Relaxed structures: ZrTi2C

The amount of P in ZrTi2C was varied, by putting it in place of one C atom in cells of 32 and 16 atoms. In each cell the atoms and the lattice relaxed.

P substituting for C in ZrTi2C (P63/mmc), 12.5% P, relaxed in PBEsol (VASP):
{"group": "P-3m1", "cell": {"a": 6.145, "c": 15.179}, "sites": [["C", "1b", 0, 0, 0.5], ["C", "3e", 0, 0.5, 0], ["C", "3f", 0, 0.5, 0.5], ["P", "1a", 0, 0, 0], ["Ti", "2d", "1/3", "2/3", 0.5761], ["Ti", "2d", "1/3", "2/3", 0.9238], ["Ti", "6i", 0.1663, 0.3326, 0.4245], ["Ti", "6i", 0.18, 0.36, 0.0823], ["Zr", "2d", "1/3", "2/3", 0.2527], ["Zr", "6i", 0.168, 0.336, 0.7495]]}

P substituting for C in ZrTi2C (P63/mmc), 25% P, relaxed in PBEsol (VASP):
16
Lattice="3.0848 0 0 -1.5424 2.6715 0 0 0 30.6041" pbc="T T T"
P 0 0 0
Ti 0 1.781 1.588
Zr 1.542 0.891 3.986
Ti 0 1.781 6.636
C 0 0 7.775
Ti 1.542 0.891 8.924
Zr 0 1.781 11.539
Ti 1.542 0.891 14.155
C 0 0 15.302
Ti 0 1.781 16.449
Zr 1.542 0.891 19.065
Ti 0 1.781 21.68
C 0 0 22.829
Ti 1.542 0.891 23.968
Zr 0 1.781 26.618
Ti 1.542 0.891 29.016
